Relaxed structures: CuH6N2Br

In CuH6N2Br, one Cu atom in 4 was replaced by Zn or Pb. All runs used one cell of 40 atoms, in which the atoms and the lattice relaxed.

CuH6N2Br (C2/c), relaxed in r2SCAN+D3(BJ) (our DFT code):
{"group": "C2/c", "cell": {"a": 6.732, "b": 12.581, "c": 5.651, "beta": 113.83}, "sites": [["Br", "4e", 0, 0.3689, 0.25], ["Cu", "4a", 0, 0, 0], ["H", "8f", 0.0951, 0.1913, 0.0855], ["H", "8f", 0.2131, 0.384, 0.7153], ["H", "8f", 0.2353, 0.3707, 0.0156], ["N", "8f", 0.1775, 0.122, 0.096]]}

CuH6N2Br (C2/c), relaxed in r2SCAN+rVV10 (our DFT code):
{"group": "C2/c", "cell": {"a": 6.654, "b": 12.664, "c": 5.655, "beta": 114.31}, "sites": [["Br", "4e", 0, 0.3702, 0.75], ["Cu", "4a", 0, 0, 0], ["H", "8f", 0.0859, 0.1916, 0.5777], ["H", "8f", 0.2157, 0.3807, 0.2173], ["H", "8f", 0.2384, 0.3688, 0.5183], ["N", "8f", 0.1731, 0.1236, 0.5924]]}

CuH6N2Br (C2/c), relaxed in PBEsol+D3 (SIESTA):
{"group": "C2/c", "cell": {"a": 6.634, "b": 12.126, "c": 5.424, "beta": 113.28}, "sites": [["Br", "4e", 0, 0.3751, 0.25], ["Cu", "4a", 0, 0, 0], ["H", "8f", 0.0936, 0.2012, 0.09], ["H", "8f", 0.2092, 0.3802, 0.7023], ["H", "8f", 0.2319, 0.3657, 0.0242], ["N", "8f", 0.1767, 0.1266, 0.0963]]}

Zn substituting for Cu in CuH6N2Br (C2/c), 1 in 4, relaxed in r2SCAN+D3(BJ) (our DFT code):
{"group": "P-1", "cell": {"a": 6.371, "b": 7.174, "c": 10.241, "alpha": 85.46, "beta": 82.07, "gamma": 71.11}, "sites": [["Br", "2i", 0.2157, 0.2562, 0.1016], ["Br", "2i", 0.2659, 0.7015, 0.403], ["Cu", "1f", 0.5, 0, 0.5], ["Cu", "2i", 0.252, 0.0019, 0.755], ["H", "2i", 0.0765, 0.3575, 0.7219], ["H", "2i", 0.1099, 0.2063, 0.4862], ["H", "2i", 0.1659, 0.6938, 0.7898], ["H", "2i", 0.2028, 0.3134, 0.8564], ["H", "2i", 0.2498, 0.6046, 0.0526], ["H", "2i", 0.2513, 0.1856, 0.3391], ["H", "2i", 0.2724, 0.3425, 0.4398], ["H", "2i", 0.2734, 0.7505, 0.1616], ["H", "2i", 0.3036, 0.6968, 0.6409], ["H", "2i", 0.3521, 0.3063, 0.7096], ["H", "2i", 0.4165, 0.7427, 0.0139], ["H", "2i", 0.4412, 0.6428, 0.771], ["N", "2i", 0.2176, 0.2738, 0.761], ["N", "2i", 0.2613, 0.2038, 0.4358], ["N", "2i", 0.2672, 0.7389, 0.0635], ["N", "2i", 0.2966, 0.7303, 0.7373], ["Zn", "1a", 0, 0, 0]]}

Zn substituting for Cu in CuH6N2Br (C2/c), 1 in 4, relaxed in rVV10 (our DFT code):
{"group": "P-1", "cell": {"a": 6.63, "b": 7.249, "c": 10.613, "alpha": 86.9, "beta": 80.62, "gamma": 65.36}, "sites": [["Br", "2i", 0.2263, 0.2471, 0.1203], ["Br", "2i", 0.2606, 0.7167, 0.3802], ["Cu", "1f", 0.5, 0, 0.5], ["Cu", "2i", 0.2459, 0.0075, 0.753], ["H", "2i", 0.0988, 0.3862, 0.7805], ["H", "2i", 0.103, 0.2426, 0.5012], ["H", "2i", 0.1261, 0.7279, 0.7573], ["H", "2i", 0.2424, 0.2093, 0.3529], ["H", "2i", 0.2465, 0.7474, 0.609], ["H", "2i", 0.2614, 0.2663, 0.8874], ["H", "2i", 0.2619, 0.5885, 0.0372], ["H", "2i", 0.2658, 0.3648, 0.4513], ["H", "2i", 0.2893, 0.7312, 0.1445], ["H", "2i", 0.3789, 0.2823, 0.7376], ["H", "2i", 0.406, 0.6295, 0.7176], ["H", "2i", 0.4244, 0.7161, 0.9943], ["N", "2i", 0.2453, 0.2627, 0.7924], ["N", "2i", 0.2539, 0.2277, 0.4471], ["N", "2i", 0.2587, 0.7515, 0.7049], ["N", "2i", 0.279, 0.7209, 0.0493], ["Zn", "1a", 0, 0, 0]]}

Zn substituting for Cu in CuH6N2Br (C2/c), 1 in 4, relaxed in r2SCAN+rVV10 (our DFT code):
{"group": "P-1", "cell": {"a": 6.371, "b": 7.165, "c": 10.229, "alpha": 85.39, "beta": 82.02, "gamma": 71.12}, "sites": [["Br", "2i", 0.2158, 0.2551, 0.1012], ["Br", "2i", 0.2659, 0.7031, 0.4032], ["Cu", "1f", 0.5, 0, 0.5], ["Cu", "2i", 0.2524, 0.002, 0.7546], ["H", "2i", 0.0754, 0.3577, 0.7205], ["H", "2i", 0.1098, 0.2057, 0.486], ["H", "2i", 0.1673, 0.693, 0.7904], ["H", "2i", 0.2005, 0.3147, 0.8557], ["H", "2i", 0.2498, 0.605, 0.0526], ["H", "2i", 0.2517, 0.186, 0.3387], ["H", "2i", 0.272, 0.3431, 0.44], ["H", "2i", 0.2726, 0.7518, 0.1617], ["H", "2i", 0.3056, 0.6958, 0.6412], ["H", "2i", 0.3512, 0.3072, 0.709], ["H", "2i", 0.416, 0.744, 0.0137], ["H", "2i", 0.4428, 0.6426, 0.7718], ["N", "2i", 0.2164, 0.2744, 0.7602], ["N", "2i", 0.2614, 0.204, 0.4358], ["N", "2i", 0.2666, 0.7399, 0.0634], ["N", "2i", 0.2981, 0.7298, 0.7378], ["Zn", "1a", 0, 0, 0]]}

Pb substituting for Cu in CuH6N2Br (C2/c), 1 in 4, spin-polarized, relaxed in r2SCAN+D3(BJ) (our DFT code):
{"group": "P-1", "cell": {"a": 6.33, "b": 7.306, "c": 10.583, "alpha": 87.94, "beta": 84.2, "gamma": 73.4}, "sites": [["Br", "2i", 0.1873, 0.2876, 0.117], ["Br", "2i", 0.2652, 0.6859, 0.406], ["Cu", "1f", 0.5, 0, 0.5], ["Cu", "2i", 0.2561, 0.0087, 0.7507], ["H", "2i", 0.0795, 0.3434, 0.7052], ["H", "2i", 0.1103, 0.1914, 0.4861], ["H", "2i", 0.1868, 0.6954, 0.7708], ["H", "2i", 0.1987, 0.3341, 0.8361], ["H", "2i", 0.2454, 0.1688, 0.3449], ["H", "2i", 0.2713, 0.3265, 0.4424], ["H", "2i", 0.3086, 0.5888, 0.0654], ["H", "2i", 0.3229, 0.7046, 0.6307], ["H", "2i", 0.3316, 0.7355, 0.1723], ["H", "2i", 0.3508, 0.3136, 0.6978], ["H", "2i", 0.4567, 0.6653, 0.7592], ["H", "2i", 0.476, 0.7257, 0.0309], ["N", "2i", 0.2205, 0.2781, 0.7474], ["N", "2i", 0.2597, 0.19, 0.4382], ["N", "2i", 0.3125, 0.7408, 0.7243], ["N", "2i", 0.3294, 0.7199, 0.0774], ["Pb", "1a", 0, 0, 0]]}

Pb substituting for Cu in CuH6N2Br (C2/c), 1 in 4, spin-polarized, relaxed in rVV10 (our DFT code):
{"group": "P-1", "cell": {"a": 6.315, "b": 7.366, "c": 10.756, "alpha": 88.08, "beta": 84.9, "gamma": 73.54}, "sites": [["Br", "2i", 0.19, 0.2909, 0.1171], ["Br", "2i", 0.2664, 0.6797, 0.4063], ["Cu", "1f", 0.5, 0, 0.5], ["Cu", "2i", 0.2531, 0.0092, 0.7513], ["H", "2i", 0.0749, 0.3434, 0.7035], ["H", "2i", 0.1057, 0.1921, 0.4833], ["H", "2i", 0.1797, 0.6956, 0.7698], ["H", "2i", 0.1942, 0.3375, 0.8347], ["H", "2i", 0.2419, 0.1682, 0.3434], ["H", "2i", 0.2696, 0.3263, 0.4403], ["H", "2i", 0.3103, 0.59, 0.0695], ["H", "2i", 0.314, 0.7058, 0.6304], ["H", "2i", 0.3357, 0.737, 0.1756], ["H", "2i", 0.3488, 0.3152, 0.6986], ["H", "2i", 0.4527, 0.6647, 0.7577], ["H", "2i", 0.4804, 0.726, 0.0354], ["N", "2i", 0.2172, 0.2798, 0.7471], ["N", "2i", 0.2565, 0.1897, 0.4362], ["N", "2i", 0.3061, 0.7408, 0.7235], ["N", "2i", 0.3325, 0.7209, 0.0813], ["Pb", "1a", 0, 0, 0]]}

Pb substituting for Cu in CuH6N2Br (C2/c), 1 in 4, spin-polarized, relaxed in r2SCAN+rVV10 (our DFT code):
{"group": "P-1", "cell": {"a": 6.327, "b": 7.296, "c": 10.556, "alpha": 87.94, "beta": 84.21, "gamma": 73.46}, "sites": [["Br", "2i", 0.1861, 0.2886, 0.117], ["Br", "2i", 0.2655, 0.6866, 0.4063], ["Cu", "1f", 0.5, 0, 0.5], ["Cu", "2i", 0.2568, 0.0087, 0.7506], ["H", "2i", 0.0787, 0.3436, 0.7046], ["H", "2i", 0.11, 0.1905, 0.4861], ["H", "2i", 0.1887, 0.6944, 0.7717], ["H", "2i", 0.1976, 0.3349, 0.8362], ["H", "2i", 0.2453, 0.1682, 0.3444], ["H", "2i", 0.2705, 0.3267, 0.4423], ["H", "2i", 0.3097, 0.589, 0.0646], ["H", "2i", 0.3255, 0.7032, 0.6313], ["H", "2i", 0.3317, 0.7357, 0.1725], ["H", "2i", 0.3501, 0.3147, 0.6974], ["H", "2i", 0.4587, 0.6655, 0.7606], ["H", "2i", 0.4768, 0.727, 0.0308], ["N", "2i", 0.2198, 0.2786, 0.7471], ["N", "2i", 0.2594, 0.1897, 0.4381], ["N", "2i", 0.3144, 0.7402, 0.7251], ["N", "2i", 0.33, 0.7204, 0.0771], ["Pb", "1a", 0, 0, 0]]}
